Relaxed structures: TaW2SnS8

One point defect at a time was put into a sheet of TaW2SnS8: S vacancy (next to 1 Ta and 2 W); S vacancy (next to 2 Sn and 1 W). The perfect cell has 36 atoms. Its lattice was held, and the atoms relaxed.

A sheet of TaW2SnS8, relaxed in PBEsol:
36
Lattice="-11.6122 0 0 0 -9.7423 0 0 0 16.244" pbc="T T F"
S -6.918 -8.119 6.545
S -9.762 -6.495 6.545
S -6.918 -4.871 6.545
S -9.762 -3.247 6.545
S -6.918 -1.624 6.545
S -9.762 0 6.545
S -0.853 -8.119 6.554
S -3.533 -6.495 6.564
S -0.853 -4.871 6.554
S -3.533 -3.247 6.564
S -0.853 -1.624 6.554
S -3.533 0 6.564
W -10.659 -8.119 8.121
Sn -4.824 -8.119 8.121
Ta -7.936 -6.495 8.121
W -1.68 -6.495 8.121
W -10.659 -4.871 8.121
Sn -4.824 -4.871 8.121
Ta -7.936 -3.247 8.121
W -1.68 -3.247 8.121
W -10.659 -1.624 8.121
Sn -4.824 -1.624 8.121
Ta -7.936 0 8.121
W -1.68 0 8.121
S -6.918 -8.119 9.697
S -0.853 -8.119 9.689
S -9.762 -6.495 9.698
S -3.533 -6.495 9.678
S -6.918 -4.871 9.697
S -0.853 -4.871 9.689
S -9.762 -3.247 9.698
S -3.533 -3.247 9.678
S -6.918 -1.624 9.697
S -0.853 -1.624 9.689
S -9.762 0 9.698
S -3.533 0 9.678

A neutral S vacancy (next to 1 Ta and 2 W) in a sheet of TaW2SnS8, 36-atom cell, relaxed in PBEsol:
35
Lattice="-11.6122 0 0 0 -9.7423 0 0 0 16.244" pbc="T T F"
S -7.024 -8.151 6.506
S -3.504 -6.516 6.531
S -6.922 -4.871 6.547
S -0.844 -4.871 6.55
S -3.504 -3.227 6.531
S -7.024 -1.592 6.506
S -0.756 -8.176 6.592
S -9.764 -6.545 6.579
S -9.764 -3.197 6.579
S -0.756 -1.566 6.592
S -3.511 0 6.567
Ta -8.018 0 8.049
Sn -4.833 -8.125 8.093
Ta -7.941 -6.505 8.131
W -1.677 -6.519 8.099
W -10.663 -4.871 8.123
Sn -4.811 -4.871 8.089
Ta -7.941 -3.237 8.131
W -1.677 -3.224 8.099
Sn -4.833 -1.617 8.093
W -10.62 -8.154 8.205
W -10.62 -1.588 8.205
W -1.664 0 8.156
S -3.529 -6.504 9.648
S -3.529 -3.239 9.648
S -6.965 -8.154 9.653
S -0.843 -8.108 9.713
S -9.773 -6.485 9.719
S -6.893 -4.871 9.688
S -0.873 -4.871 9.659
S -9.773 -3.257 9.719
S -6.965 -1.589 9.653
S -0.843 -1.635 9.713
S -3.539 0 9.677
S -9.734 0 9.773

A neutral S vacancy (next to 2 Sn and 1 W) in a sheet of TaW2SnS8, 36-atom cell, relaxed in PBEsol:
35
Lattice="-11.6122 0 0 0 -9.7423 0 0 0 16.244" pbc="T T F"
S -0.81 -8.143 6.542
S -9.752 -6.48 6.538
S -9.752 -3.262 6.538
S -0.81 -1.599 6.542
S -6.935 -8.129 6.554
S -3.5 -6.633 6.58
S -6.903 -4.871 6.563
S -0.871 -4.871 6.601
S -3.5 -3.109 6.58
S -6.935 -1.613 6.554
S -9.734 0 6.557
W -10.613 -8.106 8.124
W -1.669 -6.561 8.143
Ta -7.962 -6.468 8.143
W -10.638 -4.871 8.129
Sn -4.768 -4.871 8.118
Ta -7.962 -3.274 8.143
W -1.669 -3.181 8.143
W -10.613 -1.636 8.124
W -1.528 0 8.13
Sn -5.04 -7.886 8.185
Sn -5.04 -1.857 8.185
Ta -7.938 0 8.152
S -3.665 0 8.994
S -0.783 -8.145 9.721
S -9.769 -6.48 9.724
S -3.483 -6.534 9.714
S -6.906 -4.871 9.713
S -0.854 -4.871 9.672
S -9.769 -3.262 9.724
S -3.483 -3.209 9.714
S -0.783 -1.597 9.721
S -9.759 0 9.713
S -6.983 -8.111 9.76
S -6.983 -1.631 9.76
